Monoclinic In3PAs2 from first principles

The starting structure is that of InAs (F-43m), with 1/3 of the As replaced by P in one ordered arrangement.

Method
We optimised the atoms and lattice with plane-wave HSE06 in our DFT code, keeping the symmetry. For comparison we relaxed it with r2SCAN (our DFT code) and the machine-learned potential PET-OMat-S.

Computing times, on virtual CPUs of a shared Intel Xeon server
Method | k-points | One run
HSE06 (our DFT code) | 3×6×2 | 4 min on 2 CPUs
HSE06 (VASP) | 2×5×2 | not given
r2SCAN (our DFT code) | 3×6×2 | 2.4 min on 2 CPUs
MS0 (VASP) | 3×6×2 | not given
r2SCAN (our DFT code, second run) | 3×6×2 | 2.1 min on 1 CPU
HISS (our DFT code) | 2×3×1 | 2.9 min on 1 CPU
G0W0@r2SCAN (VASP) | 2×3×2 | not given
QSGW (VASP) | 1×2×1 | not given
PET-OMat-S | n/a | under 1 s on 1 CPU
One run is the wall time to compute the 12-atom cell from scratch, at fixed geometry with those k-points, plus any analysis of its bands, orbitals and charges, which differs between methods. Semilocal runs correct the energies, forces and stresses of HSE06 (VASP) for a coarse k-mesh, and a single run's time leaves them out.

The formation energy's elemental references include orthorhombic P. A review of the runs doubts the band gap from HISS (our DFT code) and G0W0@r2SCAN (VASP), as the k-mesh, or the interpolation on it, may be too coarse.

Structure
The crystal is monoclinic (Pm). Its primitive cell in fractional coordinates:
a, b, c = 7.393, 4.271, 10.452 Å; α, β, γ = 90°, 89.97°, 90°
P 0.1677 0.5 0.6642
P 0.3314 0 0.337
As 0.0032 0 0.9966
As 0.4969 0.5 0.0026
As 0.666 0 0.6666
As 0.8353 0.5 0.333
In 0.0072 0 0.744
In 0.1725 0.5 0.4188
In 0.3323 0 0.0919
In 0.493 0.5 0.7499
In 0.6606 0 0.4145
In 0.8341 0.5 0.0809

Properties
Property | HSE06 | r2SCAN | PET-OMat-S
Band gap (eV) | 0.65 | 0.36 | n/a
Formation energy (eV/atom) | −0.346 | −0.381 | −0.229
Volume per atom (Å³) | 27.50 | 27.53 | 28.55
Bulk modulus (GPa) | n/a | n/a | 51

In HSE06 the gap is direct; the valence edge is mainly As p; the conduction edge is mainly In s and As s. QSGW tends to overestimate gaps. The self-consistent QSGW in the program VASP gives a band gap of 0.73 eV. The hybrid HISS in our DFT code disagrees on the band gap, giving 1.02 eV. Local-orbital PBEsol in the program PySCF disagrees on the band gap, giving 0.00 eV.

Experiment
The measured band gap is 0.64 eV (Li, 1974; one of 2 reports; on samples of about this composition whose sites are disordered), while G0W0@r2SCAN gives 0.60 eV.

Stability
At 0 K, PBEsol in our DFT code finds no imaginary vibration at the zone centre.